Computed properties of BaScPd2Sb2 (P-3m1)

This crystal was built from BaZrPd2Sb2 (P-3m1) by replacing Zr by Sc.

Method
Structure relaxed by r2SCAN in the program VASP. Also run on that structure: the hybrid HSE06 (VASP). Relaxed separately: PBEsol (VASP) and the machine-learned potential MACE-MPA-0.

Computing times, on virtual CPUs of a shared Intel Xeon server
Method | k-points | One run
r2SCAN (VASP) | 10×10×5 | 3.3 min on 2 CPUs
PBEsol (VASP) | 10×10×5 | 3.1 min on 1 CPU
LAK (VASP) | 10×10×5 | 8.9 min on 1 CPU
MS-PBEl (VASP) | 10×10×5 | 3.5 min on 2 CPUs
HSE06 (VASP) | 8×8×4 | 10 min on 16 CPUs
MACE-MPA-0 | n/a | under 1 s on 1 CPU
One run is the wall time to compute the 6-atom cell from scratch, at fixed geometry with those k-points, plus any analysis of its bands, orbitals and charges, which differs between methods. HSE06 (VASP) takes its exact exchange from every second k-point along each axis.

HSE06 tends to make a metal's bands too wide and its moments too large, so a GGA is often nearer to measurement. The density of states is a broadened average over interpolated bands, and can be 20% or more from the value at the Fermi level itself.

Structure
The crystal is trigonal (P-3m1). Its primitive cell in extended XYZ format, in Å:
6
Lattice="-2.3028 3.9885 0 -2.3028 -3.9885 0 0 0 8.0552" pbc="T T T"
Sc 0 0 4.028
Pd -2.303 -1.33 2.837
Pd -2.303 1.33 5.219
Sb -2.303 -1.33 5.732
Sb -2.303 1.33 2.323
Ba 0 0 0

Stability
At 0 K, MACE-MPA-0 finds no imaginary vibration in a supercell of 48 atoms.

Properties
Property | Method and value
Formation energy (eV/atom) | r2SCAN gives −1.092, PBEsol gives −1.013, MACE-MPA-0 gives −0.969
Volume per atom (Å³) | r2SCAN gives 24.66, PBEsol gives 23.77, MACE-MPA-0 gives 25.09
Bulk modulus (GPa) | MACE-MPA-0 gives 58
Density of states at E_F (states/eV per atom) | r2SCAN gives 0.38, HSE06 gives 0.30, PBEsol gives 0.40

It has no band gap in r2SCAN, and the states at the Fermi level are mainly Pd d and Sb p. It has none in HSE06 either.